Relaxed structures: Ti3HfCN3

In strained Ti3HfCN3, one Ti atom in 12 (site 1 of 3) was replaced by V, Nb or Mo. All runs used one cell of 32 atoms, in which the atoms and the lattice normal to the strained plane relaxed.

Ti3HfCN3 (R3m), under +4.5% of biaxial strain in the (0001) plane, relaxed in PBEsol:
{"group": "R3m", "cell": {"a": 3.188, "c": 28.92}, "sites": [["C", "3a", 0, 0, 0.124], ["Hf", "3a", 0, 0, 0.2504], ["N", "3a", 0, 0, 0.3746], ["N", "3a", 0, 0, 0.6274], ["N", "3a", 0, 0, 0.8741], ["Ti", "3a", 0, 0, 0.0034], ["Ti", "3a", 0, 0, 0.4965], ["Ti", "3a", 0, 0, 0.7496]]}

V substituting for Ti (site 1 of 3) in Ti3HfCN3 (R3m), under +4.5% of biaxial strain in the (0001) plane, 1 in 12, spin-polarized, relaxed in PBEsol:
{"group": "R3m", "cell": {"a": 6.376, "c": 28.84}, "sites": [["C", "3a", 0, 0, 0.8762], ["C", "9b", 0.0006, 0.5003, 0.8761], ["Hf", "3a", 0, 0, 0.7495], ["Hf", "9b", 0.0017, 0.5009, 0.749], ["N", "3a", 0, 0, 0.1256], ["N", "3a", 0, 0, 0.3724], ["N", "3a", 0, 0, 0.6257], ["N", "9b", 0.0003, 0.5001, 0.6257], ["N", "9b", 0.0006, 0.5003, 0.1257], ["N", "9b", 0.0022, 0.5011, 0.3723], ["Ti", "3a", 0, 0, 0.249], ["Ti", "3a", 0, 0, 0.5036], ["Ti", "9b", 0.0005, 0.5003, 0.5034], ["Ti", "9b", 0.0012, 0.5006, 0.9961], ["Ti", "9b", 0.1687, 0.3375, 0.5845], ["V", "3a", 0, 0, 0.9994]]}

Nb substituting for Ti (site 1 of 3) in Ti3HfCN3 (R3m), under +4.5% of biaxial strain in the (0001) plane, 1 in 12, relaxed in PBEsol:
{"group": "R3m", "cell": {"a": 6.376, "c": 29.02}, "sites": [["C", "3a", 0, 0, 0.876], ["C", "9b", 0.1667, 0.3334, 0.2092], ["Hf", "3a", 0, 0, 0.7499], ["Hf", "9b", 0.0005, 0.5003, 0.7497], ["N", "3a", 0, 0, 0.1261], ["N", "3a", 0, 0, 0.3727], ["N", "3a", 0, 0, 0.6253], ["N", "9b", 0.0011, 0.5006, 0.126], ["N", "9b", 0.0064, 0.5032, 0.3729], ["N", "9b", 0.17, 0.34, 0.9582], ["Nb", "3a", 0, 0, 0.9975], ["Ti", "3a", 0, 0, 0.2502], ["Ti", "3a", 0, 0, 0.5034], ["Ti", "9b", 0.0005, 0.5003, 0.2501], ["Ti", "9b", 0.1668, 0.3337, 0.8368], ["Ti", "9b", 0.1678, 0.3356, 0.3302]]}

Mo substituting for Ti (site 1 of 3) in Ti3HfCN3 (R3m), under +4.5% of biaxial strain in the (0001) plane, 1 in 12, relaxed in PBEsol:
{"group": "R3m", "cell": {"a": 6.376, "c": 28.931}, "sites": [["C", "3a", 0, 0, 0.8762], ["C", "9b", 0.0005, 0.5003, 0.876], ["Hf", "3a", 0, 0, 0.7503], ["Hf", "9b", 0.0039, 0.5019, 0.7486], ["Mo", "3a", 0, 0, 0.0016], ["N", "3a", 0, 0, 0.1259], ["N", "3a", 0, 0, 0.3723], ["N", "3a", 0, 0, 0.6255], ["N", "9b", 0.0022, 0.5011, 0.1257], ["N", "9b", 0.0122, 0.5061, 0.3727], ["N", "9b", 0.1695, 0.3389, 0.9587], ["Ti", "3a", 0, 0, 0.2482], ["Ti", "3a", 0, 0, 0.5033], ["Ti", "9b", 0.1669, 0.3339, 0.8367], ["Ti", "9b", 0.1671, 0.3341, 0.3294], ["Ti", "9b", 0.1684, 0.3367, 0.5843]]}
